Relaxed structures: BaCdTiSe4

In BaCdTiSe4, a fraction x of the Cd atoms was replaced by Ca. Every composition used one cell of 14 atoms with 2 of these sites, and the atoms and the lattice relaxed.

BaCdTiSe4 (P21/m), relaxed in PBEsol (GPAW):
{"group": "P2_1/m", "cell": {"a": 6.271, "b": 7.275, "c": 8.748, "beta": 104.94}, "sites": [["Ba", "2e", 0.2661, 0.75, 0.4246], ["Cd", "2e", 0.2078, 0.75, 0.8708], ["Se", "2e", 0.0434, 0.25, 0.9366], ["Se", "2e", 0.1404, 0.25, 0.4056], ["Se", "4f", 0.4506, 0.0057, 0.7714], ["Ti", "2e", 0.3043, 0.25, 0.1876]]}

Ba2CaCdTi2Se8 (Pm), unstable to distortion according to a learned potential, relaxed in r2SCAN (VASP):
{"group": "Pm", "cell": {"a": 6.713, "b": 7.202, "c": 8.801, "beta": 106.84}, "sites": [["Ba", "1a", 0.738, 0, 0.5637], ["Ba", "1b", 0.2549, 0.5, 0.4335], ["Ca", "1b", 0.2768, 0.5, 0.9442], ["Cd", "1a", 0.7417, 0, 0.0733], ["Se", "1a", 0.0401, 0, 0.9206], ["Se", "1a", 0.1009, 0, 0.3796], ["Se", "1b", 0.9154, 0.5, 0.6296], ["Se", "1b", 0.9316, 0.5, 0.0822], ["Se", "2c", 0.4854, 0.2455, 0.7675], ["Se", "2c", 0.5176, 0.2508, 0.2215], ["Ti", "1a", 0.2714, 0, 0.1783], ["Ti", "1b", 0.7233, 0.5, 0.8168]]}

BaCaTiSe4 (P21/m), relaxed in PBEsol (GPAW):
{"group": "P2_1/m", "cell": {"a": 6.846, "b": 6.863, "c": 8.77, "beta": 107.84}, "sites": [["Ba", "2e", 0.2453, 0.75, 0.4357], ["Ca", "2e", 0.2731, 0.75, 0.9486], ["Se", "2e", 0.0763, 0.25, 0.9142], ["Se", "2e", 0.0802, 0.25, 0.3646], ["Se", "4f", 0.4867, 0.0111, 0.7647], ["Ti", "2e", 0.2751, 0.25, 0.1828]]}
